Relaxed structures: MnCo2Sn

The amount of Ag in MnCo2Sn was varied, by putting it in place of one Mn atom in cells of 32 and 16 atoms. In each cell the atoms and the lattice relaxed.

MnCo2Sn (Fm-3m), spin-polarized, relaxed in HSE03 (our DFT code) (doubtful):
{"group": "Fm-3m", "cell": {"a": 6.214}, "sites": [["Co", "8c", 0.25, 0.25, 0.25], ["Mn", "4a", 0, 0, 0], ["Sn", "4b", 0, 0, 0.5]]}

Ag substituting for Mn in MnCo2Sn (Fm-3m), 12.5% Ag, spin-polarized, relaxed in PBEsol (our DFT code):
{"group": "Fm-3m", "cell": {"a": 11.842}, "sites": [["Ag", "4a", 0, 0, 0], ["Co", "32f", 0.1249, 0.1249, 0.3751], ["Co", "32f", 0.1278, 0.1278, 0.1278], ["Mn", "4b", 0, 0, 0.5], ["Mn", "24d", 0, 0.25, 0.25], ["Sn", "8c", 0.25, 0.25, 0.25], ["Sn", "24e", 0, 0, 0.2506]]}

Ag substituting for Mn in MnCo2Sn (Fm-3m), 12.5% Ag, spin-polarized, relaxed in r2SCAN (our DFT code):
{"group": "Fm-3m", "cell": {"a": 11.964}, "sites": [["Ag", "4a", 0, 0, 0], ["Co", "32f", 0.1252, 0.1252, 0.3748], ["Co", "32f", 0.1256, 0.1256, 0.1256], ["Mn", "4b", 0, 0, 0.5], ["Mn", "24d", 0, 0.25, 0.25], ["Sn", "8c", 0.25, 0.25, 0.25], ["Sn", "24e", 0, 0, 0.253]]}

Ag substituting for Mn in MnCo2Sn (Fm-3m), 25% Ag, spin-polarized, relaxed in PBEsol (our DFT code):
{"group": "Pm-3m", "cell": {"a": 5.943}, "sites": [["Ag", "1a", 0, 0, 0], ["Co", "8g", 0.255, 0.255, 0.255], ["Mn", "3c", 0, 0.5, 0.5], ["Sn", "1b", 0.5, 0.5, 0.5], ["Sn", "3d", 0, 0, 0.5]]}

Ag substituting for Mn in MnCo2Sn (Fm-3m), 25% Ag, spin-polarized, relaxed in r2SCAN (our DFT code):
{"group": "Pm-3m", "cell": {"a": 6.018}, "sites": [["Ag", "1a", 0, 0, 0], ["Co", "8g", 0.2516, 0.2516, 0.2516], ["Mn", "3c", 0, 0.5, 0.5], ["Sn", "1b", 0.5, 0.5, 0.5], ["Sn", "3d", 0, 0, 0.5]]}

Ag substituting for Mn in MnCo2Sn (Fm-3m), 25% Ag, spin-polarized, relaxed in HSE06 (our DFT code) (doubtful):
{"group": "Pm-3m", "cell": {"a": 6.277}, "sites": [["Ag", "1a", 0, 0, 0], ["Co", "8g", 0.2529, 0.2529, 0.2529], ["Mn", "3c", 0, 0.5, 0.5], ["Sn", "1b", 0.5, 0.5, 0.5], ["Sn", "3d", 0, 0, 0.5]]}

Ag substituting for Mn in MnCo2Sn (Fm-3m), 25% Ag, spin-polarized, relaxed in HSE03 (our DFT code) (doubtful):
{"group": "Pm-3m", "cell": {"a": 6.268}, "sites": [["Ag", "1a", 0, 0, 0], ["Co", "8g", 0.2529, 0.2529, 0.2529], ["Mn", "3c", 0, 0.5, 0.5], ["Sn", "1b", 0.5, 0.5, 0.5], ["Sn", "3d", 0, 0, 0.5]]}

Ag substituting for Mn in MnCo2Sn (Fm-3m), 25% Ag, spin-polarized, relaxed in LDA (SIESTA):
{"group": "Pm-3m", "cell": {"a": 5.887}, "sites": [["Ag", "1a", 0, 0, 0], ["Co", "8g", 0.2556, 0.2556, 0.2556], ["Mn", "3c", 0, 0.5, 0.5], ["Sn", "1b", 0.5, 0.5, 0.5], ["Sn", "3d", 0, 0, 0.5]]}
